Crystal record: Hf4TeS3H4Br4 (R3m)

This crystal was derived from HfSHBr (R3m) by replacing 25% of the S by Te in an ordered pattern.

We optimised the atoms and lattice with plane-wave HSE06+D3 in VASP, keeping the symmetry. For comparison we relaxed it with r2SCAN+D3(BJ) (VASP).

Computing times, on virtual CPUs of a shared Intel Xeon server
Method | k-points | One run
HSE06+D3 (VASP) | 2×2×2 | 5.9 min on 6 CPUs
r2SCAN+D3(BJ) (VASP) | 5×5×5 | 3.2 min on 4 CPUs
r2SCAN+rVV10 (VASP) | 5×5×5 | 7.6 min on 2 CPUs
DD-RSH-CAM (VASP) | 3×3×3 | 8.5 min on 16 CPUs
RPA@r2SCAN (VASP) | n/a | 2.7 h on 16 CPUs
One run is the wall time to compute the 16-atom cell from scratch, at fixed geometry with those k-points, plus any analysis of its bands, orbitals and charges, which differs between methods. One run of DD-RSH-CAM (VASP) leaves out the run for its permittivity. Semilocal runs correct the energies, forces and stresses of HSE06+D3 (VASP) for a coarse k-mesh, and a single run's time leaves them out. The RPA's time for a cell covers about twenty starts of its program, on the primitive cell and several k-meshes, which count as one run.

Spin-orbit coupling is left out of the properties listed below, though the crystal holds Te. The formation energy's elemental references include the Br2 molecule and the S8 molecule. HSE06+D3 (VASP): In tests on layered crystals, this functional mostly had a layer's own lattice within 1%, but put the layers 2 to 3% too far apart. The HSE06+D3 k-mesh is coarse, which can put its gap about 0.05 eV off.

The crystal is trigonal (R3m). Its primitive cell in POSCAR format:
Hf4TeS3H4Br4
1.0
-3.525 -6.1054 0
-3.525 6.1054 0
3.525 2.0351 -6.9978
H Te S Br Hf
4 1 3 4 4
Direct
0.1823 0.8447 0.0199
0.1823 0.3376 0.0199
0.6868 0.8434 0.0303
0.6752 0.3376 0.0199
0.1514 0.0757 0.7271
0.1927 0.5963 0.7871
0.6908 0.0944 0.7871
0.6908 0.5963 0.7871
0.0226 0.7581 0.2807
0.0226 0.2645 0.2807
0.5161 0.7581 0.2807
0.5187 0.2594 0.2781
0.0001 0.0001 0.0067
0.0015 0.5008 0.0023
0.5067 0.0001 0.0067
0.5067 0.5066 0.0067

At 0 K, the machine-learned potential PET-OMat-S+D3(BJ) finds no imaginary vibration at the zone centre. Its HSE06+D3 energy of mixing from HfSHBr and HfTeHBr in the R3m structure is +3 meV/atom. The RPA's numerical error is about 5 meV per atom in a crystal with a clear gap and 15 in one without, or at times three times that, so it doesn't resolve smaller differences. Between two structures, the frozen 4f shell of Hf can add up to 5 meV per atom for each 1% by which their volumes differ. In RPA@r2SCAN (VASP), at the HSE06+D3 geometry, this crystal's formation energy from the elements is −1.280 eV/atom, and its energy of mixing from HfSHBr and HfTeHBr in the R3m structure is 2.8 meV/atom.

Property | Method and value
Band gap (eV) | HSE06+D3 gives 2.70, r2SCAN+D3(BJ) gives 2.21
Formation energy (eV/atom) | r2SCAN+D3(BJ) gives −1.384
Volume per atom (Å³) | HSE06+D3 gives 18.83, r2SCAN+D3(BJ) gives 18.68
Harmonic-mean electron mass (m_e) | r2SCAN+D3(BJ) gives 0.734

In HSE06+D3 the gap is indirect.